Relaxed structures: InAlN2

The amount of Cd in InAlN2 was varied, by putting it in place of one In atom (site 3 of 3) in cells of 36 and 24 atoms. In each cell the atoms and the lattice relaxed.

InAlN2 (P3m1), relaxed in PBEsol (VASP):
{"group": "P3m1", "cell": {"a": 3.318, "c": 16.254}, "sites": [["Al", "1a", 0, 0, 0.6857], ["Al", "1a", 0, 0, 0.9836], ["Al", "1b", "1/3", "2/3", 0.8347], ["In", "1a", 0, 0, 0.3342], ["In", "1b", "1/3", "2/3", 0.1503], ["In", "1b", "1/3", "2/3", 0.5184], ["N", "1a", 0, 0, 0.0989], ["N", "1a", 0, 0, 0.4663], ["N", "1a", 0, 0, 0.8017], ["N", "1b", "1/3", "2/3", 0.2824], ["N", "1b", "1/3", "2/3", 0.6533], ["N", "1b", "1/3", "2/3", 0.9506]]}

InAlN2 (P3m1), relaxed in TPSS (VASP):
{"group": "P3m1", "cell": {"a": 3.336, "c": 16.405}, "sites": [["Al", "1a", 0, 0, 0.687], ["Al", "1a", 0, 0, 0.9828], ["Al", "1b", "1/3", "2/3", 0.835], ["In", "1a", 0, 0, 0.3344], ["In", "1b", "1/3", "2/3", 0.1494], ["In", "1b", "1/3", "2/3", 0.5198], ["N", "1a", 0, 0, 0.0969], ["N", "1a", 0, 0, 0.4666], ["N", "1a", 0, 0, 0.8019], ["N", "1b", "1/3", "2/3", 0.2815], ["N", "1b", "1/3", "2/3", 0.6549], ["N", "1b", "1/3", "2/3", 0.9498]]}

InAlN2 (P3m1), relaxed in r2SCAN+D3(BJ) (GPAW):
{"group": "P3m1", "cell": {"a": 3.308, "c": 16.236}, "sites": [["Al", "1a", 0, 0, 0.686], ["Al", "1a", 0, 0, 0.9839], ["Al", "1b", "1/3", "2/3", 0.835], ["In", "1a", 0, 0, 0.3341], ["In", "1b", "1/3", "2/3", 0.1503], ["In", "1b", "1/3", "2/3", 0.5184], ["N", "1a", 0, 0, 0.0987], ["N", "1a", 0, 0, 0.4662], ["N", "1a", 0, 0, 0.8015], ["N", "1b", "1/3", "2/3", 0.2822], ["N", "1b", "1/3", "2/3", 0.6531], ["N", "1b", "1/3", "2/3", 0.9505]]}

Cd substituting for In (site 3 of 3) in InAlN2 (P3m1), 11.1% Cd, spin-polarized, relaxed in PBEsol (VASP):
{"group": "P31m", "cell": {"a": 5.722, "c": 16.333}, "sites": [["Al", "1a", 0, 0, 0.833], ["Al", "2b", "1/3", "2/3", 0.835], ["Al", "3c", 0, 0.6674, 0.9819], ["Al", "3c", 0, 0.6682, 0.6867], ["Cd", "1a", 0, 0, 0.524], ["In", "1a", 0, 0, 0.1506], ["In", "2b", "1/3", "2/3", 0.1495], ["In", "2b", "1/3", "2/3", 0.5195], ["In", "3c", 0, 0.6659, 0.3351], ["N", "1a", 0, 0, 0.2813], ["N", "1a", 0, 0, 0.6605], ["N", "1a", 0, 0, 0.9494], ["N", "2b", "1/3", "2/3", 0.2802], ["N", "2b", "1/3", "2/3", 0.6535], ["N", "2b", "1/3", "2/3", 0.9507], ["N", "3c", 0, 0.6602, 0.4641], ["N", "3c", 0, 0.6638, 0.8027], ["N", "3c", 0, 0.6676, 0.0975]]}

Cd substituting for In (site 3 of 3) in InAlN2 (P3m1), 16.7% Cd, spin-polarized, relaxed in PBEsol (VASP):
24
Lattice="3.299 0 0 -1.6495 2.857 0 0 0 32.7818" pbc="T T T"
N 1.65 0.952 1.551
In 0 0 2.425
N 0 0 4.548
In 1.65 0.952 5.463
N 1.65 0.952 7.557
Cd 0 0 8.65
N 0 0 10.867
Al 1.65 0.952 11.333
N 1.65 0.952 13.244
Al 0 0 13.724
N 0 0 15.631
Al 1.65 0.952 16.117
N 1.65 0.952 18.021
In 0 0 18.859
N 0 0 21.009
In 1.65 0.952 21.866
N 1.65 0.952 24.011
In 0 0 24.873
N 0 0 27.062
Al 1.65 0.952 27.598
N 1.65 0.952 29.482
Al 0 0 30.031
N 0 0 31.913
Al 1.65 0.952 32.46

Cd substituting for In (site 3 of 3) in InAlN2 (P3m1), 16.7% Cd, spin-polarized, relaxed in r2SCAN+D3(BJ) (GPAW):
24
Lattice="3.2889 0 0 -1.6445 2.8483 0 0 0 32.8081" pbc="T T T"
N 1.644 0.949 1.535
In 0 0 2.405
N 0 0 4.526
In 1.644 0.949 5.427
N 1.644 0.949 7.528
Cd 0 0 8.674
N 0 0 10.877
Al 1.644 0.949 11.362
N 1.644 0.949 13.261
Al 0 0 13.762
N 0 0 15.657
Al 1.644 0.949 16.159
N 1.644 0.949 18.05
In 0 0 18.89
N 0 0 21.034
In 1.644 0.949 21.893
N 1.644 0.949 24.033
In 0 0 24.897
N 0 0 27.081
Al 1.644 0.949 27.623
N 1.644 0.949 29.499
Al 0 0 30.053
N 0 0 31.927
Al 1.644 0.949 32.478
